Relaxed structures: PbCl2

In PbCl2, every Cl atom was replaced by F, Br or I. Each began in the structure of PbCl2, and the atoms and the lattice relaxed within its symmetry.

PbCl2 (Pnma), relaxed in HSE06 (our DFT code):
{"group": "Pnma", "cell": {"a": 7.765, "b": 4.55, "c": 9.371}, "sites": [["Cl", "4c", 0.0109, 0.75, 0.6523], ["Cl", "4c", 0.142, 0.75, 0.082], ["Pb", "4c", 0.2351, 0.75, 0.4201]]}

PbCl2 (Pnma), relaxed in WC (SIESTA):
{"group": "Pnma", "cell": {"a": 7.491, "b": 4.508, "c": 9.043}, "sites": [["Cl", "4c", 0.0218, 0.75, 0.6645], ["Cl", "4c", 0.1421, 0.75, 0.0753], ["Pb", "4c", 0.2383, 0.75, 0.3976]]}

PbF2 (Pnma), relaxed in PBEsol (our DFT code):
{"group": "Pnma", "cell": {"a": 6.408, "b": 3.864, "c": 7.666}, "sites": [["F", "4c", 0.0231, 0.75, 0.6514], ["F", "4c", 0.141, 0.75, 0.0673], ["Pb", "4c", 0.2435, 0.75, 0.3963]]}

PbF2 (Pnma), relaxed in r2SCAN (our DFT code):
{"group": "Pnma", "cell": {"a": 6.419, "b": 3.885, "c": 7.682}, "sites": [["F", "4c", 0.0272, 0.75, 0.6519], ["F", "4c", 0.1406, 0.75, 0.0638], ["Pb", "4c", 0.2445, 0.75, 0.3957]]}

PbF2 (Pnma), relaxed in HSE06 (our DFT code):
{"group": "Pnma", "cell": {"a": 6.52, "b": 3.914, "c": 7.808}, "sites": [["F", "4c", 0.0203, 0.75, 0.6438], ["F", "4c", 0.1415, 0.75, 0.0665], ["Pb", "4c", 0.2428, 0.75, 0.4039]]}

PbF2 (Pnma), relaxed in WC (SIESTA):
{"group": "Pnma", "cell": {"a": 6.361, "b": 3.854, "c": 7.656}, "sites": [["F", "4c", 0.0281, 0.75, 0.6606], ["F", "4c", 0.1415, 0.75, 0.0668], ["Pb", "4c", 0.2449, 0.75, 0.3893]]}

PbBr2 (Pnma), relaxed in HSE06 (our DFT code):
{"group": "Pnma", "cell": {"a": 8.231, "b": 4.691, "c": 10.284}, "sites": [["Br", "4c", 0.0045, 0.75, 0.6502], ["Br", "4c", 0.1407, 0.75, 0.0896], ["Pb", "4c", 0.2321, 0.75, 0.4357]]}

PbBr2 (Pnma), relaxed in WC (SIESTA):
{"group": "Pnma", "cell": {"a": 7.894, "b": 4.721, "c": 9.539}, "sites": [["Br", "4c", 0.018, 0.75, 0.6644], ["Br", "4c", 0.1416, 0.75, 0.0796], ["Pb", "4c", 0.2352, 0.75, 0.4041]]}

PbI2 (Pnma), unstable to distortion according to a learned potential, relaxed in WC (SIESTA):
{"group": "Pnma", "cell": {"a": 8.513, "b": 5.009, "c": 10.318}, "sites": [["I", "4c", 0.0134, 0.75, 0.6634], ["I", "4c", 0.1413, 0.75, 0.0842], ["Pb", "4c", 0.2313, 0.75, 0.4124]]}

PbBr2 (Pnma), held on the lattice of PbCl2, relaxed in r2SCAN (our DFT code):
{"group": "Pnma", "cell": {"a": 7.673, "b": 4.551, "c": 9.18}, "sites": [["Br", "4c", 0.0271, 0.75, 0.6698], ["Br", "4c", 0.1432, 0.75, 0.0714], ["Pb", "4c", 0.2389, 0.75, 0.3913]]}

PbBr2 (Pnma), held on the lattice of PbCl2, relaxed in HSE06 (our DFT code):
{"group": "Pnma", "cell": {"a": 7.77, "b": 4.549, "c": 9.383}, "sites": [["Br", "4c", 0.0239, 0.75, 0.6654], ["Br", "4c", 0.1422, 0.75, 0.0761], ["Pb", "4c", 0.2374, 0.75, 0.3978]]}

PbBr2 (Pnma), held on the lattice of PbCl2, relaxed in WC (SIESTA):
{"group": "Pnma", "cell": {"a": 7.491, "b": 4.508, "c": 9.043}, "sites": [["Br", "4c", 0.0324, 0.75, 0.6763], ["Br", "4c", 0.1438, 0.75, 0.0681], ["Pb", "4c", 0.2375, 0.75, 0.3856]]}
